Trigonal PbRu2TiO6 from first principles

This crystal was derived from PbFe2TiO6 (R3; itself made from BiFeO3 by substitution) by replacing Fe by Ru.

We optimised the atoms and lattice with plane-wave PBEsol in VASP, keeping the symmetry. For comparison we relaxed it with the machine-learned potential CHGNet 0.3.0.

Computing times, on virtual CPUs of a shared server
Method | k-points | One run
PBEsol (VASP) | 8×8×8 | 1.9 min on 4 CPUs
r2SCAN (VASP) | 8×8×8 | 4.3 min on 4 CPUs
CHGNet 0.3.0 | n/a | under 1 s on 1 CPU
One run is the wall time to compute the 10-atom cell from scratch, at fixed geometry with those k-points, plus any analysis of its bands, orbitals and charges, which differs between methods.

Property | PBEsol | CHGNet 0.3.0
Formation energy (eV/atom) | −1.473 | n/a
Volume per atom (Å³) | 11.48 | 12.09
Bulk modulus (GPa) | n/a | 142

It has no band gap in PBEsol.

At 0 K, CHGNet 0.3.0 finds no imaginary vibration in a supercell of 80 atoms.

Trigonal, R3 (No. 146, hexagonal axes), with a = 5.323 Å, c = 14.038 Å
O 9b (0.3424, 0.3240, 0.1299), 9b (0.1041, 0.3618, 0.2803)
Ti 3a (0, 0, 0.5112)
Ru 3a (0, 0, 0.2096), 3a (0, 0, 0.7161)
Pb 3a (0, 0, 0.9863)

Ti has 6 O at 1.97 to 2.05 Å; Ru has 6 O at 1.98 to 2.10 Å; Pb has 6 O at 2.32 to 2.69 Å.